Relaxed structures: Fe2BiAsO6

Biaxial strain was applied to Fe2BiAsO6 in the (0001) plane. Positive strain is tensile. Indices refer to the conventional cell of the ordered crystal (R3). The atoms and the rest of the lattice relaxed, so that the only stress is the imposed one.

Fe2BiAsO6 (R3), spin-polarized, relaxed in PBEsol (VASP):
{"group": "R3", "cell": {"a": 5.405, "c": 13.862}, "sites": [["As", "3a", 0, 0, 0.472], ["Bi", "3a", 0, 0, 0.0057], ["Fe", "3a", 0, 0, 0.2688], ["Fe", "3a", 0, 0, 0.797], ["O", "9b", 0.019, 0.4614, 0.0554], ["O", "9b", 0.0234, 0.5634, 0.5455]]}

Fe2BiAsO6 (R3), +2% biaxial strain in the (0001) plane, spin-polarized, relaxed in PBEsol (VASP):
{"group": "R3", "cell": {"a": 5.514, "c": 13.674}, "sites": [["As", "3a", 0, 0, 0.4714], ["Bi", "3a", 0, 0, 0.0056], ["Fe", "3a", 0, 0, 0.267], ["Fe", "3a", 0, 0, 0.7967], ["O", "9b", 0.0216, 0.4656, 0.0556], ["O", "9b", 0.0249, 0.5559, 0.5462]]}

Fe2BiAsO6 (R3), +3% biaxial strain in the (0001) plane, spin-polarized, relaxed in PBEsol (VASP):
{"group": "R3", "cell": {"a": 5.568, "c": 13.599}, "sites": [["As", "3a", 0, 0, 0.4711], ["Bi", "3a", 0, 0, 0.0054], ["Fe", "3a", 0, 0, 0.2662], ["Fe", "3a", 0, 0, 0.7965], ["O", "9b", 0.0228, 0.4689, 0.0558], ["O", "9b", 0.0256, 0.5514, 0.5465]]}

Fe2BiAsO6 (R3), +3% biaxial strain in the (0001) plane, other dimensions held, spin-polarized, relaxed in PBEsol (VASP):
{"group": "R3", "cell": {"a": 5.568, "c": 13.864}, "sites": [["As", "3a", 0, 0, 0.5311], ["Bi", "3a", 0, 0, 0.9972], ["Fe", "3a", 0, 0, 0.2024], ["Fe", "3a", 0, 0, 0.7334], ["O", "9b", 0.143, 0.3543, 0.2771], ["O", "9b", 0.1497, 0.7911, 0.7861]]}
